Crystal record: Pt3Ni3Cd2 (Pmmm)

Pt3Ni3Cd2 was derived from Pt3Ni3Zn2 (Pmmm) by replacing Zn by Cd.

The geometry is from r2SCAN (our DFT code, 500 eV cutoff) under symmetry constraints. Values from the hybrid HSE06 (our DFT code), PBEsol (our DFT code) and the machine-learned potential SevenNet-0 follow a separate relaxation.

Computing times, on virtual CPUs of a shared AMD EPYC server
Method | k-points | One run
r2SCAN (our DFT code) | 11×11×6 | 3.1 min on 2 CPUs
PBEsol (our DFT code) | 11×11×6 | 78 s on 2 CPUs
mBEEF (VASP) | 11×11×6 | not given
r2SCAN (our DFT code, second run) | 11×11×6 | 2.2 min on 2 CPUs
HSE06 (our DFT code) | 9×9×5 | 1.8 min on 16 CPUs
SevenNet-0 | n/a | under 1 s on 1 CPU
PBEsol+DMFT (w2dynamics) | 10×10×4 | not given
One run is the wall time to compute the 8-atom cell from scratch, at fixed geometry with those k-points, plus any analysis of its bands, orbitals and charges, which differs between methods. DMFT's k-points and times are for primitive cells, which can have fewer atoms, and one run covers its bands and all the iterations of its loop.

r2SCAN tends to overstate a metal's moments. HSE06 tends to make a metal's bands too wide and its moments too large, so a GGA is often nearer to measurement. The density of states is a broadened average over interpolated bands, and can be 20% or more from the value at the Fermi level itself. Bulk Pt3Ni3Cd2 was computed with parallel spins. At its relaxed geometry under PBEsol, one antiparallel start ends within 15 meV per magnetic atom, so the true order is left open. That test may not hold for r2SCAN, which finds much larger moments.

The crystal is orthorhombic, Pmmm (No. 47), with a = 3.845 Å, b = 3.941 Å, c = 7.662 Å. Its sites are Ni 1a (0, 0, 0), 2r (0, 1/2, 0.245); Cd 2s (1/2, 0, 0.243); Pt 1c (0, 0, 1/2), 1f (1/2, 1/2, 0), 1h (1/2, 1/2, 1/2).

Property | r2SCAN | HSE06 | PBEsol | SevenNet-0
Formation energy (eV/atom) | −0.097 | −0.291 | −0.059 | −0.064
Spin moment per atom (μB) | 0.32 | 0.37 | 0.23 | n/a
Volume per atom (Å³) | 14.52 | 15.10 | 14.19 | 14.82
Bulk modulus (GPa) | 181 | n/a | 195 | 171
Density of states at E_F (states/eV per atom) | 0.64 | 0.28 | 0.95 | n/a
Shear modulus (GPa) | 63 | n/a | 65 | 44
Debye temperature from elasticity (K) | 291 | n/a | 293 | 244

It has no band gap in r2SCAN, and the states at the Fermi level are mainly Ni d and Pt d. It has none in HSE06 either. Dynamical mean-field theory (PBEsol+DMFT in w2dynamics; U = 8.5 eV and J = 0.93 eV on Ni d) describes the paramagnet at 600 K. Such results depend on U and J. The paramagnet is a Fermi liquid. It has a mass enhancement of 2.6 and no large unscreened d moment.

At 0 K, PBEsol finds no imaginary vibration at the zone centre, though SevenNet-0 finds a vibration that is very soft or unstable.